Relaxed structures: RbFe2S3

A uniaxial stress strained RbFe2S3 along [100]. Positive strain is tensile. The atoms and the rest of the lattice relaxed, so that the only stress is the imposed one.

RbFe2S3 (Cmcm), spin-polarized, relaxed in PBE (GPAW):
{"group": "Cmcm", "cell": {"a": 9.177, "b": 11.571, "c": 5.175}, "sites": [["Fe", "8e", 0.1407, 0, 0], ["Rb", "4c", 0, 0.3238, 0.75], ["S", "4c", 0, 0.1045, 0.25], ["S", "8g", 0.2263, 0.3982, 0.25]]}

RbFe2S3 (Cmcm), -0.8% uniaxial strain along [100], spin-polarized, relaxed in PBE (GPAW):
{"group": "Cmcm", "cell": {"a": 9.104, "b": 11.621, "c": 5.177}, "sites": [["Fe", "8e", 0.1415, 0, 0], ["Rb", "4c", 0, 0.3226, 0.75], ["S", "4c", 0, 0.1042, 0.25], ["S", "8g", 0.2246, 0.3985, 0.25]]}

RbFe2S3 (Cmcm), +0.8% uniaxial strain along [100], spin-polarized, relaxed in PBE (GPAW):
{"group": "Cmcm", "cell": {"a": 9.251, "b": 11.521, "c": 5.171}, "sites": [["Fe", "8e", 0.1398, 0, 0], ["Rb", "4c", 0, 0.3249, 0.75], ["S", "4c", 0, 0.1049, 0.25], ["S", "8g", 0.2279, 0.3979, 0.25]]}

RbFe2S3 (Cmcm), +1.6% uniaxial strain along [100], spin-polarized, relaxed in PBE (GPAW):
{"group": "Cmcm", "cell": {"a": 9.324, "b": 11.476, "c": 5.169}, "sites": [["Fe", "8e", 0.1389, 0, 0], ["Rb", "4c", 0, 0.3259, 0.75], ["S", "4c", 0, 0.1051, 0.25], ["S", "8g", 0.2295, 0.3976, 0.25]]}

RbFe2S3 (Cmcm), +1.6% uniaxial strain along [100], other dimensions held, spin-polarized, relaxed in PBE (GPAW):
{"group": "Cmcm", "cell": {"a": 9.324, "b": 11.57, "c": 5.175}, "sites": [["Fe", "8e", 0.139, 0, 0], ["Rb", "4c", 0, 0.325, 0.75], ["S", "4c", 0, 0.1042, 0.25], ["S", "8g", 0.2296, 0.3984, 0.25]]}
